Computed properties of NaLi2LuP2 (P-3m1)

This crystal was modelled from NaLi2AcP2 (P-3m1) by replacing Ac by Lu.

How was it computed?
PBEsol: plane-wave DFT (VASP), gave the structure
HSE06: hybrid DFT (VASP), relaxed for itself
MACE-MPA-0: machine-learned potential, relaxed for itself

Computing times, on virtual CPUs of a shared Intel Xeon server
Method | k-points | One run
PBEsol (VASP) | 7×7×4 | 42 s on 1 CPU
r2SCAN (VASP) | 7×7×4 | 2.8 min on 1 CPU
TASK (VASP) | 7×7×4 | 2.3 min on 1 CPU
HSE06 (VASP) | 4×4×3 | 2.6 min on 16 CPUs
r2SCANh (VASP) | 4×4×3 | 4 min on 16 CPUs
MACE-MPA-0 | n/a | under 1 s on 1 CPU
One run is the wall time to compute the 6-atom cell from scratch, at fixed geometry with those k-points, plus any analysis of its bands, orbitals and charges, which differs between methods. Semilocal runs correct the energies, forces and stresses of HSE06 (VASP) and r2SCANh (VASP) for a coarse k-mesh, and a single run's time leaves them out.

A machine-learned potential finds that this structure, once disturbed, distorts and gains at least 17 meV per atom. The formation energy's elemental references include orthorhombic P. The HSE06 k-mesh is coarse, which can put its gap about 0.05 eV off.

Where are the atoms?
data_NaLi2LuP2
_symmetry_space_group_name_H-M 'P-3m1'
_symmetry_Int_Tables_number 164
_cell_length_a 4.104
_cell_length_b 4.104
_cell_length_c 6.92
_cell_angle_alpha 90
_cell_angle_beta 90
_cell_angle_gamma 120
loop_
_atom_site_label
_atom_site_fract_x
_atom_site_fract_y
_atom_site_fract_z
Li1 0.3333 0.6667 0.1949
Na1 0 0 0
P1 0.6667 0.3333 0.2735
Lu1 0 0 0.5

What does the calculation predict?
Property | Method and value
Band gap (eV) | PBEsol gives 0.40, HSE06 gives 1.16
Formation energy (eV/atom) | PBEsol gives −0.889, HSE06 gives −0.998, MACE-MPA-0 gives −0.891
Volume per atom (Å³) | PBEsol gives 16.83, HSE06 gives 17.24, MACE-MPA-0 gives 17.54
Mean static permittivity | PBEsol gives 30.1
Bulk modulus (GPa) | PBEsol gives 42, MACE-MPA-0 gives 55
Harmonic-mean electron mass (m_e) | PBEsol gives 0.415, HSE06 gives 0.443

In PBEsol the gap is indirect; the valence edge is mainly P p; the conduction edge is mainly Lu d.

What is known of its stability?
At 0 K, PBEsol finds no imaginary vibration at the zone centre, though MACE-MPA-0 finds it unstable, with imaginary vibration in a supercell of 24 atoms (down to 64i cm⁻¹).